Relaxed structures: SrCaNI

The crystal structure of SrCaNI was changed from R-3m to R3m, P-6m2, P-3m1 or P63mc. The composition was held, and the atoms and the lattice relaxed within each structure's symmetry.

SrCaNI (R-3m), relaxed in PBEsol (VASP):
{"group": "R-3m", "cell": {"a": 3.86, "c": 44.778}, "sites": [["Ca", "6c", 0, 0, 0.3867], ["I", "3a", 0, 0, 0], ["I", "3b", 0, 0, 0.5], ["N", "6c", 0, 0, 0.2538], ["Sr", "6c", 0, 0, 0.1094]]}

SrCaNI (R-3m), relaxed in r2SCAN (VASP):
{"group": "R-3m", "cell": {"a": 3.913, "c": 45.151}, "sites": [["Ca", "6c", 0, 0, 0.3868], ["I", "3a", 0, 0, 0], ["I", "3b", 0, 0, 0.5], ["N", "6c", 0, 0, 0.2537], ["Sr", "6c", 0, 0, 0.1092]]}

SrCaNI (R-3m), relaxed in LDA (Quantum ESPRESSO):
{"group": "R-3m", "cell": {"a": 3.808, "c": 44.032}, "sites": [["Ca", "6c", 0, 0, 0.3864], ["I", "3a", 0, 0, 0], ["I", "3b", 0, 0, 0.5], ["N", "6c", 0, 0, 0.254], ["Sr", "6c", 0, 0, 0.1094]]}

SrCaNI (R-3m), relaxed in BEEF-vdW (VASP):
{"group": "R-3m", "cell": {"a": 3.947, "c": 45.864}, "sites": [["Ca", "6c", 0, 0, 0.3871], ["I", "3a", 0, 0, 0], ["I", "3b", 0, 0, 0.5], ["N", "6c", 0, 0, 0.2536], ["Sr", "6c", 0, 0, 0.1091]]}

SrCaNI (R-3m), relaxed in r2SCAN+D3(BJ) (VASP):
{"group": "R-3m", "cell": {"a": 3.89, "c": 44.806}, "sites": [["Ca", "6c", 0, 0, 0.3865], ["I", "3a", 0, 0, 0], ["I", "3b", 0, 0, 0.5], ["N", "6c", 0, 0, 0.2539], ["Sr", "6c", 0, 0, 0.1092]]}

SrCaNI (R3m), relaxed in HSE06 (VASP):
{"group": "R3m", "cell": {"a": 3.9, "c": 22.65}, "sites": [["Ca", "3a", 0, 0, 0.4443], ["I", "3a", 0, 0, 0.2183], ["N", "3a", 0, 0, 0.7257], ["Sr", "3a", 0, 0, 0.0001]]}

SrCaNI (R3m), relaxed in PBEsol (VASP):
{"group": "R3m", "cell": {"a": 3.86, "c": 22.388}, "sites": [["Ca", "3a", 0, 0, 0.5551], ["I", "3a", 0, 0, 0.782], ["N", "3a", 0, 0, 0.2741], ["Sr", "3a", 0, 0, 0.0006]]}

SrCaNI (P-6m2), relaxed in PBEsol (VASP):
{"group": "P-6m2", "cell": {"a": 3.86, "c": 14.92}, "sites": [["Ca", "2h", "1/3", "2/3", 0.1598], ["I", "1a", 0, 0, 0], ["I", "1d", "1/3", "2/3", 0.5], ["N", "2i", "2/3", "1/3", 0.2385], ["Sr", "2g", 0, 0, 0.3281]]}

SrCaNI (P-3m1), relaxed in PBEsol (VASP):
{"group": "P-3m1", "cell": {"a": 3.86, "c": 14.918}, "sites": [["Ca", "2d", "1/3", "2/3", 0.4214], ["I", "2d", "1/3", "2/3", 0.7379], ["N", "1a", 0, 0, 0], ["N", "1b", 0, 0, 0.5], ["Sr", "2d", "1/3", "2/3", 0.0896]]}

SrCaNI (P63mc), relaxed in PBEsol (VASP):
{"group": "P6_3mc", "cell": {"a": 3.86, "c": 14.919}, "sites": [["Ca", "2b", "1/3", "2/3", 0.3323], ["I", "2b", "1/3", "2/3", 0.6726], ["N", "2a", 0, 0, 0.4108], ["Sr", "2b", "1/3", "2/3", 0.0006]]}

SrCaNI (P63mc), relaxed in LDA (Quantum ESPRESSO):
{"group": "P6_3mc", "cell": {"a": 3.808, "c": 14.67}, "sites": [["Ca", "2b", "1/3", "2/3", 0.3319], ["I", "2b", "1/3", "2/3", 0.673], ["N", "2a", 0, 0, 0.4106], ["Sr", "2b", "1/3", "2/3", 0.0009]]}

SrCaNI (P63mc), relaxed in BEEF-vdW (VASP):
{"group": "P6_3mc", "cell": {"a": 3.947, "c": 15.283}, "sites": [["Ca", "2b", "1/3", "2/3", 0.3335], ["I", "2b", "1/3", "2/3", 0.6722], ["N", "2a", 0, 0, 0.411], ["Sr", "2b", "1/3", "2/3", 0.9997]]}

SrCaNI (P63mc), relaxed in r2SCAN+D3(BJ) (VASP):
{"group": "P6_3mc", "cell": {"a": 3.89, "c": 14.931}, "sites": [["Ca", "2b", "1/3", "2/3", 0.3322], ["I", "2b", "1/3", "2/3", 0.6728], ["N", "2a", 0, 0, 0.4109], ["Sr", "2b", "1/3", "2/3", 0.0004]]}
